Relaxed structures: CsLuTi2O6

Hydrostatic pressure was applied to CsLuTi2O6. The atoms and the lattice relaxed at each pressure.

CsLuTi2O6 (Amm2), unstable to distortion according to a learned potential, relaxed in r2SCAN (VASP):
{"group": "Amm2", "cell": {"a": 7.673, "b": 5.692, "c": 5.842}, "sites": [["Cs", "2a", 0, 0, 0.0003], ["Lu", "2b", 0.5, 0, 0.0748], ["O", "2a", 0, 0, 0.4959], ["O", "2b", 0.5, 0, 0.4513], ["O", "8f", 0.2899, 0.2491, 0.7223], ["Ti", "4c", 0.2553, 0, 0.5242]]}

CsLuTi2O6 (Amm2), unstable to distortion according to a learned potential, relaxed in PBEsol (VASP):
{"group": "Amm2", "cell": {"a": 7.652, "b": 5.645, "c": 5.79}, "sites": [["Cs", "2a", 0, 0, 0], ["Lu", "2b", 0.5, 0, 0.0745], ["O", "2a", 0, 0, 0.4948], ["O", "2b", 0.5, 0, 0.4529], ["O", "8f", 0.289, 0.2492, 0.223], ["Ti", "4c", 0.2548, 0, 0.5229]]}

CsLuTi2O6 (Amm2), at 1.5 GPa, relaxed in r2SCAN (VASP):
{"group": "Amm2", "cell": {"a": 7.667, "b": 5.66, "c": 5.781}, "sites": [["Cs", "2a", 0, 0, 0.9998], ["Lu", "2b", 0.5, 0, 0.0697], ["O", "2a", 0, 0, 0.4954], ["O", "2b", 0.5, 0, 0.4527], ["O", "8f", 0.29, 0.2495, 0.7246], ["Ti", "4c", 0.2552, 0, 0.5219]]}

CsLuTi2O6 (Amm2), at 1.5 GPa, relaxed in PBEsol (VASP):
{"group": "Amm2", "cell": {"a": 7.643, "b": 5.616, "c": 5.739}, "sites": [["Cs", "2a", 0, 0, 0.9994], ["Lu", "2b", 0.5, 0, 0.0704], ["O", "2a", 0, 0, 0.4941], ["O", "2b", 0.5, 0, 0.4541], ["O", "8f", 0.289, 0.2489, 0.2249], ["Ti", "4c", 0.2546, 0, 0.521]]}

CsLuTi2O6 (Amm2), at 3 GPa, relaxed in r2SCAN (VASP):
{"group": "Amm2", "cell": {"a": 7.659, "b": 5.632, "c": 5.735}, "sites": [["Cs", "2a", 0, 0, 0.9993], ["Lu", "2b", 0.5, 0, 0.0657], ["O", "2a", 0, 0, 0.4948], ["O", "2b", 0.5, 0, 0.454], ["O", "8f", 0.29, 0.2498, 0.7265], ["Ti", "4c", 0.2551, 0, 0.5201]]}

CsLuTi2O6 (Amm2), at 3 GPa, relaxed in PBEsol (VASP):
{"group": "Amm2", "cell": {"a": 7.633, "b": 5.591, "c": 5.695}, "sites": [["Cs", "2a", 0, 0, 0.9988], ["Lu", "2b", 0.5, 0, 0.0666], ["O", "2a", 0, 0, 0.4935], ["O", "2b", 0.5, 0, 0.4553], ["O", "8f", 0.289, 0.2486, 0.2267], ["Ti", "4c", 0.2545, 0, 0.5194]]}

CsLuTi2O6 (Amm2), at 4.5 GPa, relaxed in r2SCAN (VASP):
{"group": "Amm2", "cell": {"a": 7.649, "b": 5.608, "c": 5.7}, "sites": [["Cs", "2a", 0, 0, 0.9986], ["Lu", "2b", 0.5, 0, 0.0633], ["O", "2a", 0, 0, 0.4941], ["O", "2b", 0.5, 0, 0.4553], ["O", "8f", 0.2899, 0.2499, 0.2278], ["Ti", "4c", 0.2549, 0, 0.5186]]}

CsLuTi2O6 (Amm2), at 4.5 GPa, relaxed in PBEsol (VASP):
{"group": "Amm2", "cell": {"a": 7.621, "b": 5.568, "c": 5.658}, "sites": [["Cs", "2a", 0, 0, 0.9983], ["Lu", "2b", 0.5, 0, 0.0634], ["O", "2a", 0, 0, 0.493], ["O", "2b", 0.5, 0, 0.4565], ["O", "8f", 0.2891, 0.2484, 0.2282], ["Ti", "4c", 0.2544, 0, 0.518]]}

CsLuTi2O6 (Amm2), at 6 GPa, relaxed in r2SCAN (VASP):
{"group": "Amm2", "cell": {"a": 7.639, "b": 5.586, "c": 5.667}, "sites": [["Cs", "2a", 0, 0, 0.9981], ["Lu", "2b", 0.5, 0, 0.0608], ["O", "2a", 0, 0, 0.4936], ["O", "2b", 0.5, 0, 0.4564], ["O", "8f", 0.2899, 0.2497, 0.2291], ["Ti", "4c", 0.2547, 0, 0.5172]]}

CsLuTi2O6 (Amm2), at 6 GPa, relaxed in PBEsol (VASP):
{"group": "Amm2", "cell": {"a": 7.609, "b": 5.548, "c": 5.627}, "sites": [["Cs", "2a", 0, 0, 0.9979], ["Lu", "2b", 0.5, 0, 0.0605], ["O", "2a", 0, 0, 0.4925], ["O", "2b", 0.5, 0, 0.4575], ["O", "8f", 0.2892, 0.2483, 0.2295], ["Ti", "4c", 0.2543, 0, 0.5168]]}
